Relaxed structures: MnFe3Ni12

A uniaxial stress strained MnFe3Ni12 along [110]. Positive strain is tensile. The atoms and the rest of the lattice relaxed, so that the only stress is the imposed one.

MnFe3Ni12 (P4/mmm), -0.5% uniaxial strain along [110], spin-polarized, relaxed in PBEsol:
{"group": "Cmmm", "cell": {"a": 4.919, "b": 4.943, "c": 14.011}, "sites": [["Fe", "2d", 0, 0, 0.5], ["Fe", "4k", 0, 0, 0.2503], ["Mn", "2a", 0, 0, 0], ["Ni", "2b", 0, 0.5, 0], ["Ni", "2c", 0, 0.5, 0.5], ["Ni", "4l", 0, 0.5, 0.2513], ["Ni", "8m", 0.25, 0.25, 0.1275], ["Ni", "8m", 0.25, 0.25, 0.3756]]}

MnFe3Ni12 (P4/mmm), -0.5% uniaxial strain along [110], spin-polarized, relaxed in r2SCAN:
{"group": "Cmmm", "cell": {"a": 4.957, "b": 4.98, "c": 14.134}, "sites": [["Fe", "2d", 0, 0, 0.5], ["Fe", "4k", 0, 0, 0.2502], ["Mn", "2a", 0, 0, 0], ["Ni", "2b", 0, 0.5, 0], ["Ni", "2c", 0, 0.5, 0.5], ["Ni", "4l", 0, 0.5, 0.252], ["Ni", "8m", 0.25, 0.25, 0.1282], ["Ni", "8m", 0.25, 0.25, 0.3757]]}

MnFe3Ni12 (P4/mmm), +0.5% uniaxial strain along [110], spin-polarized, relaxed in PBEsol:
{"group": "Cmmm", "cell": {"a": 4.944, "b": 4.968, "c": 13.933}, "sites": [["Fe", "2d", 0, 0, 0.5], ["Fe", "4k", 0, 0, 0.2503], ["Mn", "2a", 0, 0, 0], ["Ni", "2b", 0, 0.5, 0], ["Ni", "2c", 0, 0.5, 0.5], ["Ni", "4l", 0, 0.5, 0.2514], ["Ni", "8m", 0.25, 0.25, 0.1276], ["Ni", "8m", 0.25, 0.25, 0.3756]]}

MnFe3Ni12 (P4/mmm), +0.5% uniaxial strain along [110], spin-polarized, relaxed in r2SCAN:
{"group": "Cmmm", "cell": {"a": 4.983, "b": 5.006, "c": 14.055}, "sites": [["Fe", "2d", 0, 0, 0.5], ["Fe", "4k", 0, 0, 0.2502], ["Mn", "2a", 0, 0, 0], ["Ni", "2b", 0, 0.5, 0], ["Ni", "2c", 0, 0.5, 0.5], ["Ni", "4l", 0, 0.5, 0.252], ["Ni", "8m", 0.25, 0.25, 0.1283], ["Ni", "8m", 0.25, 0.25, 0.3758]]}

MnFe3Ni12 (P4/mmm), +1% uniaxial strain along [110], spin-polarized, relaxed in PBEsol:
{"group": "Cmmm", "cell": {"a": 4.944, "b": 4.993, "c": 13.894}, "sites": [["Fe", "2d", 0, 0, 0.5], ["Fe", "4k", 0, 0, 0.2503], ["Mn", "2a", 0, 0, 0], ["Ni", "2b", 0, 0.5, 0], ["Ni", "2c", 0, 0.5, 0.5], ["Ni", "4l", 0, 0.5, 0.2514], ["Ni", "8m", 0.25, 0.25, 0.1276], ["Ni", "8m", 0.25, 0.25, 0.3756]]}

MnFe3Ni12 (P4/mmm), +1% uniaxial strain along [110], spin-polarized, relaxed in r2SCAN:
{"group": "Cmmm", "cell": {"a": 4.985, "b": 5.031, "c": 14.013}, "sites": [["Fe", "2d", 0, 0, 0.5], ["Fe", "4k", 0, 0, 0.2503], ["Mn", "2a", 0, 0, 0], ["Ni", "2b", 0, 0.5, 0], ["Ni", "2c", 0, 0.5, 0.5], ["Ni", "4l", 0, 0.5, 0.252], ["Ni", "8m", 0.25, 0.25, 0.1283], ["Ni", "8m", 0.25, 0.25, 0.3758]]}

MnFe3Ni12 (P4/mmm), +1% uniaxial strain along [110], other dimensions held, spin-polarized, relaxed in PBEsol:
{"group": "Cmmm", "cell": {"a": 4.943, "b": 4.993, "c": 13.973}, "sites": [["Fe", "2d", 0, 0, 0.5], ["Fe", "4k", 0, 0, 0.2503], ["Mn", "2a", 0, 0, 0], ["Ni", "2b", 0, 0.5, 0], ["Ni", "2c", 0, 0.5, 0.5], ["Ni", "4l", 0, 0.5, 0.2514], ["Ni", "8m", 0.25, 0.25, 0.1276], ["Ni", "8m", 0.25, 0.25, 0.3756]]}

MnFe3Ni12 (P4/mmm), +1% uniaxial strain along [110], other dimensions held, spin-polarized, relaxed in r2SCAN:
{"group": "Cmmm", "cell": {"a": 4.982, "b": 5.031, "c": 14.095}, "sites": [["Fe", "2d", 0, 0, 0.5], ["Fe", "4k", 0, 0, 0.2503], ["Mn", "2a", 0, 0, 0], ["Ni", "2b", 0, 0.5, 0], ["Ni", "2c", 0, 0.5, 0.5], ["Ni", "4l", 0, 0.5, 0.252], ["Ni", "8m", 0.25, 0.25, 0.1284], ["Ni", "8m", 0.25, 0.25, 0.3758]]}
